Relaxed structures: Li2TaNbO6

Biaxial strain was applied to Li2TaNbO6 in the (001) plane. Positive strain is tensile. Indices refer to the conventional cell of the ordered crystal (C2). The atoms and the rest of the lattice relaxed, so that the only stress is the imposed one.

Li2TaNbO6 (C2), -1.5% biaxial strain in the (001) plane, relaxed in PBE (VASP):
{"group": "C2", "cell": {"a": 5.022, "b": 9.577, "c": 5.133, "beta": 101.91}, "sites": [["Li", "2b", 0, 0.3372, 0.5], ["Li", "2b", 0, 0.6643, 0.5], ["Nb", "2a", 0, 0.843, 0], ["O", "4c", 0.1998, 0.9996, 0.2053], ["O", "4c", 0.2482, 0.7947, 0.7659], ["O", "4c", 0.2488, 0.205, 0.7641], ["Ta", "2a", 0, 0.1568, 0]]}

Li2TaNbO6 (C2), -3% biaxial strain in the (001) plane, relaxed in PBE (VASP):
{"group": "C2", "cell": {"a": 4.947, "b": 9.431, "c": 5.136, "beta": 102.95}, "sites": [["Li", "2b", 0, 0.3423, 0.5], ["Li", "2b", 0, 0.6594, 0.5], ["Nb", "2a", 0, 0.8425, 0], ["O", "4c", 0.2086, 0.9996, 0.21], ["O", "4c", 0.2495, 0.7984, 0.7651], ["O", "4c", 0.2497, 0.7014, 0.2363], ["Ta", "2a", 0, 0.1571, 0]]}

Li2TaNbO6 (C2), -4.5% biaxial strain in the (001) plane, relaxed in PBE (VASP):
{"group": "C2", "cell": {"a": 4.872, "b": 9.285, "c": 5.154, "beta": 103.71}, "sites": [["Li", "2b", 0, 0.3455, 0.5], ["Li", "2b", 0, 0.6563, 0.5], ["Nb", "2a", 0, 0.8421, 0], ["O", "4c", 0.2162, 0.9996, 0.2138], ["O", "4c", 0.2483, 0.698, 0.2365], ["O", "4c", 0.2492, 0.3017, 0.2353], ["Ta", "2a", 0, 0.1574, 0]]}

Li2TaNbO6 (C2), -4.5% biaxial strain in the (001) plane, other dimensions held, relaxed in PBE (VASP):
{"group": "C2", "cell": {"a": 4.869, "b": 9.285, "c": 5.138, "beta": 100.05}, "sites": [["Li", "2b", 0, 0.3418, 0.5], ["Li", "2b", 0, 0.66, 0.5], ["Nb", "2a", 0, 0.843, 0], ["O", "4c", 0.2042, 0.9995, 0.2082], ["O", "4c", 0.2365, 0.6989, 0.2356], ["O", "4c", 0.2374, 0.3008, 0.2343], ["Ta", "2a", 0, 0.1567, 0]]}
